Crystal record: Zn4STe3 (P3m1)

The starting structure is that of ZnTe (P6_3mc), with 1/4 of the Te replaced by S in one ordered arrangement.

How was it computed?
Our DFT code relaxed the cell in r2SCAN, with our DFT code's soft PAW datasets, plane waves to 500 eV, Gaussian smearing of 0.02 eV. That geometry also served for the hybrid HSE06 (VASP).

Computing times, on virtual CPUs of a shared AMD EPYC server
Method | k-points | One run
r2SCAN (our DFT code) | 7×7×2 | 49 s on 1 CPU
GLLB-SC (GPAW) | 7×7×2 | not given
HLE17 (VASP) | 7×7×2 | not given
r2SCAN0 (our DFT code) | 4×4×1 | 70 s on 1 CPU
HSE06 (VASP) | 4×4×1 | not given
One run is the wall time to compute the 8-atom cell from scratch, at fixed geometry with those k-points, plus any analysis of its bands, orbitals and charges, which differs between methods.

Spin-orbit coupling is left out of the properties listed below, though the crystal holds Te. The formation energy's elemental references include the S8 molecule. For the thermal conductivity, force constants were fitted to randomly displaced supercells, with k-meshes of their own, for the phonons' Boltzmann equation with three-phonon, four-phonon and isotope scattering. The crystal is perfect, ordered and at its 0 K volume, and conduction and scattering by electrons are left out. With r2SCAN or PBEsol, half of about 90 measured crystals came within a fifth and nine in ten within a factor of 2, not counting the softest and most anharmonic, for which no value is given. A random alloy can conduct several times less than an ordered one, and tens of times less if its masses differ widely. A learned potential lacks long-range dipole forces, and is typically 10 to 25% from DFT.

Where are the atoms?
{"space_group": "P3m1 (No. 156)", "abc_angstrom": [4.199, 4.199, 13.77], "angles": [90, 90, 120], "sites": [["S", "1b", 0.3333, 0.6667, 0.4382], ["Zn", "1a", 0, 0, 0.0061], ["Zn", "1b", 0.3333, 0.6667, 0.2687], ["Zn", "1a", 0, 0, 0.4828], ["Zn", "1b", 0.3333, 0.6667, 0.7449], ["Te", "1a", 0, 0, 0.1975], ["Te", "1a", 0, 0, 0.6753], ["Te", "1b", 0.3333, 0.6667, 0.9364]]}

What does the calculation predict?
Band gap (eV): r2SCAN gives 0.91, HSE06 gives 1.40
Formation energy (eV/atom): r2SCAN gives −0.611
Volume per atom (Å³): r2SCAN gives 26.28
Mean lattice thermal conductivity at 300 K (W/(m K)): r2SCAN gives 6.27

In r2SCAN the gap is direct; the valence edge is mainly Te p; the conduction edge is mainly Zn s. r2SCAN0 typically makes a semiconductor's gap 0.7 eV too wide. The hybrid r2SCAN0 in our DFT code disagrees on the band gap, giving 2.33 eV. Local-orbital LDA in the program CP2K disagrees on the band gap, giving 0.34 eV. mBJ in the program VASP has no result, as it failed a test of convergence.

What is known of its stability?
At 0 K, r2SCAN finds no imaginary vibration at the zone centre.